Relaxed structures: La3Mg

The outermost plane of La on both faces of a (111) film of La3Mg was replaced by Y, Ag or Ce. The film has 16 atoms in its cell. They relaxed, at the in-plane lattice that an earlier step gave it.

A (111) film of La3Mg, about 12 Å thick, relaxed in PBEsol (VASP):
16
Lattice="7.1155 0 0 -3.5578 6.1622 0 0 0 21.7026" pbc="T T F"
La 0 2.125 6.531
La -1.718 5.1 6.531
La 1.718 5.1 6.531
Mg 3.558 2.054 6.628
Mg 0 4.108 9.343
La 1.789 1.033 9.377
La 5.326 1.033 9.377
La 3.558 4.096 9.377
La 3.558 0.012 12.326
La 1.789 3.075 12.326
La 5.326 3.075 12.326
Mg 0 0 12.36
Mg 3.558 2.054 15.075
La 0 1.983 15.171
La -1.84 5.171 15.171
La 1.84 5.171 15.171

A (111) film of La3Mg, about 12 Å thick, with Y for the outermost La, relaxed in PBEsol (VASP):
16
Lattice="7.1155 0 0 -3.5578 6.1622 0 0 0 21.6516" pbc="T T F"
Y 0 2.102 6.579
Y -1.738 5.111 6.579
Y 1.738 5.111 6.579
Mg 3.558 2.054 6.654
La 1.772 1.023 9.345
La 5.344 1.023 9.345
Mg 0 4.108 9.253
La 3.558 4.116 9.345
La -1.772 3.085 12.306
La 1.772 3.085 12.306
La 0 6.154 12.306
Mg 0 0 12.399
Mg 3.558 2.054 14.997
Y 0 2.006 15.073
Y -1.82 5.159 15.073
Y 1.82 5.159 15.073

A (111) film of La3Mg, about 12 Å thick, with Ag for the outermost La, relaxed in PBEsol (VASP):
16
Lattice="7.1155 0 0 -3.5578 6.1622 0 0 0 21.6516" pbc="T T F"
Mg 3.558 2.054 6.717
Ag 0 2.454 7.195
Ag -1.433 4.935 7.195
Ag 1.433 4.935 7.195
La 1.758 1.015 9.364
La 5.358 1.015 9.364
La 3.558 4.133 9.364
Mg 0 4.108 9.474
Mg 0 0 12.177
La -1.758 3.093 12.287
La 1.758 3.093 12.287
La 0 6.138 12.287
Ag 0 1.654 14.456
Ag -2.125 5.335 14.456
Ag 2.125 5.335 14.456
Mg 3.558 2.054 14.935
